Relaxed structures: Rb2MgCdF6

In Rb2MgCdF6, one Cd atom in 4 was replaced by Cu, Zn or Hg. All runs used one cell of 40 atoms, in which the atoms and the lattice relaxed.

Rb2MgCdF6 (Fm-3m), relaxed in r2SCAN+D4:
{"group": "Fm-3m", "cell": {"a": 8.431}, "sites": [["Cd", "4b", 0, 0, 0.5], ["F", "24e", 0, 0, 0.2364], ["Mg", "4a", 0, 0, 0], ["Rb", "8c", 0.25, 0.25, 0.25]]}

Cu substituting for Cd in Rb2MgCdF6 (Fm-3m), 1 in 4, spin-polarized, relaxed in HSE06:
{"group": "P4/mmm", "cell": {"a": 8.401, "c": 8.535}, "sites": [["Cd", "1a", 0, 0, 0], ["Cd", "2e", 0, 0.5, 0.5], ["Cu", "1c", 0.5, 0.5, 0], ["F", "2g", 0, 0, 0.2617], ["F", "2h", 0.5, 0.5, 0.2664], ["F", "4i", 0, 0.5, 0.2319], ["F", "4l", 0, 0.2664, 0], ["F", "4m", 0, 0.2372, 0.5], ["F", "4n", 0.2619, 0.5, 0], ["F", "4o", 0.2617, 0.5, 0.5], ["Mg", "1b", 0, 0, 0.5], ["Mg", "1d", 0.5, 0.5, 0.5], ["Mg", "2f", 0, 0.5, 0], ["Rb", "8r", 0.2543, 0.2543, 0.2491]]}

Cu substituting for Cd in Rb2MgCdF6 (Fm-3m), 1 in 4, spin-polarized, relaxed in PBEsol:
{"group": "P4/mmm", "cell": {"a": 8.344, "c": 8.485}, "sites": [["Cd", "1a", 0, 0, 0], ["Cd", "2e", 0, 0.5, 0.5], ["Cu", "1c", 0.5, 0.5, 0], ["F", "2g", 0, 0, 0.2615], ["F", "2h", 0.5, 0.5, 0.2662], ["F", "4i", 0, 0.5, 0.2326], ["F", "4l", 0, 0.2658, 0], ["F", "4m", 0, 0.2375, 0.5], ["F", "4n", 0.2618, 0.5, 0], ["F", "4o", 0.2613, 0.5, 0.5], ["Mg", "1b", 0, 0, 0.5], ["Mg", "1d", 0.5, 0.5, 0.5], ["Mg", "2f", 0, 0.5, 0], ["Rb", "8r", 0.2547, 0.2547, 0.2494]]}

Cu substituting for Cd in Rb2MgCdF6 (Fm-3m), 1 in 4, spin-polarized, relaxed in r2SCAN:
{"group": "P4/mmm", "cell": {"a": 8.347, "c": 8.472}, "sites": [["Cd", "1a", 0, 0, 0], ["Cd", "2e", 0, 0.5, 0.5], ["Cu", "1c", 0.5, 0.5, 0], ["F", "2g", 0, 0, 0.2622], ["F", "2h", 0.5, 0.5, 0.265], ["F", "4i", 0, 0.5, 0.2325], ["F", "4l", 0, 0.2662, 0], ["F", "4m", 0, 0.2369, 0.5], ["F", "4n", 0.2606, 0.5, 0], ["F", "4o", 0.2623, 0.5, 0.5], ["Mg", "1b", 0, 0, 0.5], ["Mg", "1d", 0.5, 0.5, 0.5], ["Mg", "2f", 0, 0.5, 0], ["Rb", "8r", 0.2541, 0.2541, 0.2493]]}

Cu substituting for Cd in Rb2MgCdF6 (Fm-3m), 1 in 4, spin-polarized, relaxed in r2SCAN+D4:
{"group": "P4/mmm", "cell": {"a": 8.33, "c": 8.453}, "sites": [["Cd", "1a", 0, 0, 0], ["Cd", "2e", 0, 0.5, 0.5], ["Cu", "1c", 0.5, 0.5, 0], ["F", "2g", 0, 0, 0.2623], ["F", "2h", 0.5, 0.5, 0.2646], ["F", "4i", 0, 0.5, 0.2325], ["F", "4l", 0, 0.2662, 0], ["F", "4m", 0, 0.2369, 0.5], ["F", "4n", 0.2602, 0.5, 0], ["F", "4o", 0.2624, 0.5, 0.5], ["Mg", "1b", 0, 0, 0.5], ["Mg", "1d", 0.5, 0.5, 0.5], ["Mg", "2f", 0, 0.5, 0], ["Rb", "8r", 0.254, 0.254, 0.2493]]}

Zn substituting for Cd in Rb2MgCdF6 (Fm-3m), 1 in 4, relaxed in HSE06:
{"group": "Pm-3m", "cell": {"a": 8.439}, "sites": [["Cd", "3d", 0, 0, 0.5], ["F", "6e", 0, 0, 0.2374], ["F", "6f", 0.2509, 0.5, 0.5], ["F", "12h", 0, 0.2652, 0.5], ["Mg", "1a", 0, 0, 0], ["Mg", "3c", 0, 0.5, 0.5], ["Rb", "8g", 0.2528, 0.2528, 0.2528], ["Zn", "1b", 0.5, 0.5, 0.5]]}

Zn substituting for Cd in Rb2MgCdF6 (Fm-3m), 1 in 4, relaxed in PBEsol:
{"group": "Pm-3m", "cell": {"a": 8.385}, "sites": [["Cd", "3d", 0, 0, 0.5], ["F", "6e", 0, 0, 0.2377], ["F", "6f", 0.2509, 0.5, 0.5], ["F", "12h", 0, 0.2646, 0.5], ["Mg", "1a", 0, 0, 0], ["Mg", "3c", 0, 0.5, 0.5], ["Rb", "8g", 0.2527, 0.2527, 0.2527], ["Zn", "1b", 0.5, 0.5, 0.5]]}

Zn substituting for Cd in Rb2MgCdF6 (Fm-3m), 1 in 4, relaxed in r2SCAN:
{"group": "Pm-3m", "cell": {"a": 8.384}, "sites": [["Cd", "3d", 0, 0, 0.5], ["F", "6e", 0, 0, 0.2371], ["F", "6f", 0.2507, 0.5, 0.5], ["F", "12h", 0, 0.2651, 0.5], ["Mg", "1a", 0, 0, 0], ["Mg", "3c", 0, 0.5, 0.5], ["Rb", "8g", 0.2525, 0.2525, 0.2525], ["Zn", "1b", 0.5, 0.5, 0.5]]}

Zn substituting for Cd in Rb2MgCdF6 (Fm-3m), 1 in 4, relaxed in r2SCAN+D4:
{"group": "Pm-3m", "cell": {"a": 8.367}, "sites": [["Cd", "3d", 0, 0, 0.5], ["F", "6e", 0, 0, 0.237], ["F", "6f", 0.2506, 0.5, 0.5], ["F", "12h", 0, 0.2651, 0.5], ["Mg", "1a", 0, 0, 0], ["Mg", "3c", 0, 0.5, 0.5], ["Rb", "8g", 0.2524, 0.2524, 0.2524], ["Zn", "1b", 0.5, 0.5, 0.5]]}

Hg substituting for Cd in Rb2MgCdF6 (Fm-3m), 1 in 4, relaxed in HSE06:
{"group": "Pm-3m", "cell": {"a": 8.531}, "sites": [["Cd", "3d", 0, 0, 0.5], ["F", "6e", 0, 0, 0.2365], ["F", "6f", 0.232, 0.5, 0.5], ["F", "12h", 0, 0.2628, 0.5], ["Hg", "1b", 0.5, 0.5, 0.5], ["Mg", "1a", 0, 0, 0], ["Mg", "3c", 0, 0.5, 0.5], ["Rb", "8g", 0.2495, 0.2495, 0.2495]]}

Hg substituting for Cd in Rb2MgCdF6 (Fm-3m), 1 in 4, relaxed in PBEsol:
{"group": "Pm-3m", "cell": {"a": 8.479}, "sites": [["Cd", "3d", 0, 0, 0.5], ["F", "6e", 0, 0, 0.2369], ["F", "6f", 0.2322, 0.5, 0.5], ["F", "12h", 0, 0.2625, 0.5], ["Hg", "1b", 0.5, 0.5, 0.5], ["Mg", "1a", 0, 0, 0], ["Mg", "3c", 0, 0.5, 0.5], ["Rb", "8g", 0.2495, 0.2495, 0.2495]]}

Hg substituting for Cd in Rb2MgCdF6 (Fm-3m), 1 in 4, relaxed in r2SCAN:
{"group": "Pm-3m", "cell": {"a": 8.478}, "sites": [["Cd", "3d", 0, 0, 0.5], ["F", "6e", 0, 0, 0.2364], ["F", "6f", 0.2316, 0.5, 0.5], ["F", "12h", 0, 0.2631, 0.5], ["Hg", "1b", 0.5, 0.5, 0.5], ["Mg", "1a", 0, 0, 0], ["Mg", "3c", 0, 0.5, 0.5], ["Rb", "8g", 0.2496, 0.2496, 0.2496]]}

Hg substituting for Cd in Rb2MgCdF6 (Fm-3m), 1 in 4, relaxed in r2SCAN+D4:
{"group": "Pm-3m", "cell": {"a": 8.461}, "sites": [["Cd", "3d", 0, 0, 0.5], ["F", "6e", 0, 0, 0.2363], ["F", "6f", 0.2315, 0.5, 0.5], ["F", "12h", 0, 0.2631, 0.5], ["Hg", "1b", 0.5, 0.5, 0.5], ["Mg", "1a", 0, 0, 0], ["Mg", "3c", 0, 0.5, 0.5], ["Rb", "8g", 0.2496, 0.2496, 0.2496]]}
